MnVCo6In4 (C2/m)

MnVCo6In4 was built from MnCo3Ga2 (Cmmm) by replacing 50% of the Mn by V in an ordered pattern, then replacing Ga by In.

Method
We optimised the atoms and lattice with plane-wave PBEsol, keeping the symmetry. For comparison we relaxed it with the machine-learned potential SevenNet-0.

Computing times, on virtual CPUs of a shared AMD EPYC server
Method | k-points | One run
PBEsol | 7×7×5 | 88 s on 2 CPUs
SevenNet-0 | n/a | under 1 s on 1 CPU
PBEsol+DMFT (w2dynamics) | 8×8×6 | not given
One run is the wall time to compute the 12-atom cell from scratch, at fixed geometry with those k-points, plus any analysis of its bands, orbitals and charges, which differs between methods. DMFT's k-points and times are for primitive cells, which can have fewer atoms, and one run covers its bands and all the iterations of its loop.

The formation energy's elemental references include antiferromagnetic fcc Mn. The density of states is a broadened average over interpolated bands, and can be 20% or more from the value at the Fermi level itself. Bulk MnVCo6In4 was computed with parallel spins. At its relaxed geometry under PBEsol, the lower of two antiparallel starts ends about 25 meV per magnetic atom higher, and no other order was tried.

Structure
The crystal is monoclinic, C2/m (No. 12), with a = 8.480 Å, b = 6.033 Å, c = 6.691 Å, β = 108.6°. Its sites are V 2a (0, 0, 0); Mn 2b (0, 1/2, 0); Co 4e (1/4, 1/4, 0), 8j (0.074, 0.239, 0.297); In 4i (0.172, 0, 0.667), 4i (0.338, 0, 0.331).

Stability
At 0 K, PBEsol finds no imaginary vibration at the zone centre. In PBEsol it is unstable against its elements.

Properties
Property | PBEsol | SevenNet-0
Formation energy (eV/atom) | 0.059 | 0.043
Spin moment per atom (μB) | 0.52 | n/a
Volume per atom (Å³) | 13.52 | 14.20
Bulk modulus (GPa) | 164 | 128
Density of states within 0.4 eV of E_F (states/eV per atom) | 0.75 | n/a
Shear modulus (GPa) | 66 | 15
Debye temperature from elasticity (K) | 372 | 179
Highest phonon at Γ (cm⁻¹) | 273 | 270

It has no band gap in PBEsol, and the states at the Fermi level are mainly Co d. r2SCAN in a DFT program has no result, as its electronic state failed the program's own checks. The hybrid HSE06 in a DFT program has no result, as its electronic state failed the program's own checks. Dynamical mean-field theory (PBEsol+DMFT in w2dynamics; U = 7.3 eV and J = 0.88 eV on Co d; U = 6 eV and J = 0.76 eV on Mn d; U = 4.9 eV and J = 0.64 eV on V d) describes the paramagnet at 600 K. Such results depend on U and J. The paramagnet is a metal whose carriers scatter off the localised d electrons of Mn, so no mass enhancement is given. It has unscreened d moments of up to 3.4 μB.